Relaxed structures: CoV

In CoV, a fraction x of the V atoms was replaced by Nb. Every composition used one cell of 8 atoms with 4 of these sites, and the atoms and the lattice relaxed.

CoV (P4/mmm), relaxed in r2SCAN (our DFT code):
{"group": "P4/mmm", "cell": {"a": 2.578, "c": 3.433}, "sites": [["Co", "1d", 0.5, 0.5, 0.5], ["V", "1a", 0, 0, 0]]}

CoV (P4/mmm), relaxed in PBEsol (our DFT code):
{"group": "P4/mmm", "cell": {"a": 2.561, "c": 3.431}, "sites": [["Co", "1d", 0.5, 0.5, 0.5], ["V", "1a", 0, 0, 0]]}

CoV (P4/mmm), relaxed in SOGGA (VASP):
{"group": "P4/mmm", "cell": {"a": 2.557, "c": 3.419}, "sites": [["Co", "1d", 0.5, 0.5, 0.5], ["V", "1a", 0, 0, 0]]}

CoV (P4/mmm), relaxed in HSE06 (our DFT code):
{"group": "P4/mmm", "cell": {"a": 2.557, "c": 3.432}, "sites": [["Co", "1d", 0.5, 0.5, 0.5], ["V", "1a", 0, 0, 0]]}

Co4NbV3 (I4/mmm), relaxed in PBEsol (our DFT code):
{"group": "I4/mmm", "cell": {"a": 5.222, "c": 6.967}, "sites": [["Co", "8f", 0.25, 0.25, 0.25], ["Nb", "2a", 0, 0, 0], ["V", "2b", 0, 0, 0.5], ["V", "4c", 0, 0.5, 0]]}

Co4NbV3 (I4/mmm), relaxed in SOGGA (VASP):
{"group": "I4/mmm", "cell": {"a": 5.212, "c": 6.939}, "sites": [["Co", "8f", 0.25, 0.25, 0.25], ["Nb", "2a", 0, 0, 0], ["V", "2b", 0, 0, 0.5], ["V", "4c", 0, 0.5, 0]]}

Co4NbV3 (I4/mmm), relaxed in HSE06 (our DFT code):
{"group": "I4/mmm", "cell": {"a": 5.223, "c": 6.959}, "sites": [["Co", "8f", 0.25, 0.25, 0.25], ["Nb", "2a", 0, 0, 0], ["V", "2b", 0, 0, 0.5], ["V", "4c", 0, 0.5, 0]]}

Co2NbV (P4/mmm), relaxed in r2SCAN (our DFT code):
{"group": "P4/mmm", "cell": {"a": 3.777, "c": 3.547}, "sites": [["Co", "2e", 0, 0.5, 0.5], ["Nb", "1a", 0, 0, 0], ["V", "1c", 0.5, 0.5, 0]]}

Co2NbV (P4/mmm), relaxed in PBEsol (our DFT code):
{"group": "P4/mmm", "cell": {"a": 3.752, "c": 3.536}, "sites": [["Co", "2e", 0, 0.5, 0.5], ["Nb", "1a", 0, 0, 0], ["V", "1c", 0.5, 0.5, 0]]}

Co2NbV (P4/mmm), relaxed in SOGGA (VASP):
{"group": "P4/mmm", "cell": {"a": 3.745, "c": 3.521}, "sites": [["Co", "2e", 0, 0.5, 0.5], ["Nb", "1a", 0, 0, 0], ["V", "1c", 0.5, 0.5, 0]]}

Co2NbV (P4/mmm), relaxed in HSE06 (our DFT code):
{"group": "P4/mmm", "cell": {"a": 3.757, "c": 3.535}, "sites": [["Co", "2e", 0, 0.5, 0.5], ["Nb", "1a", 0, 0, 0], ["V", "1c", 0.5, 0.5, 0]]}

Co4Nb3V (I4/mmm), relaxed in PBEsol (our DFT code):
{"group": "I4/mmm", "cell": {"a": 5.415, "c": 7.116}, "sites": [["Co", "8f", 0.25, 0.25, 0.25], ["Nb", "2a", 0, 0, 0], ["Nb", "4c", 0, 0.5, 0], ["V", "2b", 0, 0, 0.5]]}

Co4Nb3V (I4/mmm), relaxed in SOGGA (VASP):
{"group": "I4/mmm", "cell": {"a": 5.403, "c": 7.085}, "sites": [["Co", "8f", 0.25, 0.25, 0.25], ["Nb", "2a", 0, 0, 0], ["Nb", "4c", 0, 0.5, 0], ["V", "2b", 0, 0, 0.5]]}

Co4Nb3V (I4/mmm), relaxed in HSE06 (our DFT code):
{"group": "I4/mmm", "cell": {"a": 5.412, "c": 7.141}, "sites": [["Co", "8f", 0.25, 0.25, 0.25], ["Nb", "2a", 0, 0, 0], ["Nb", "4c", 0, 0.5, 0], ["V", "2b", 0, 0, 0.5]]}

CoNb (P4/mmm), relaxed in r2SCAN (our DFT code):
{"group": "P4/mmm", "cell": {"a": 2.77, "c": 3.606}, "sites": [["Co", "1d", 0.5, 0.5, 0.5], ["Nb", "1a", 0, 0, 0]]}

CoNb (P4/mmm), relaxed in PBEsol (our DFT code):
{"group": "P4/mmm", "cell": {"a": 2.753, "c": 3.587}, "sites": [["Co", "1d", 0.5, 0.5, 0.5], ["Nb", "1a", 0, 0, 0]]}

CoNb (P4/mmm), relaxed in SOGGA (VASP):
{"group": "P4/mmm", "cell": {"a": 2.746, "c": 3.571}, "sites": [["Co", "1d", 0.5, 0.5, 0.5], ["Nb", "1a", 0, 0, 0]]}

CoNb (P4/mmm), relaxed in HSE06 (our DFT code):
{"group": "P4/mmm", "cell": {"a": 2.749, "c": 3.609}, "sites": [["Co", "1d", 0.5, 0.5, 0.5], ["Nb", "1a", 0, 0, 0]]}
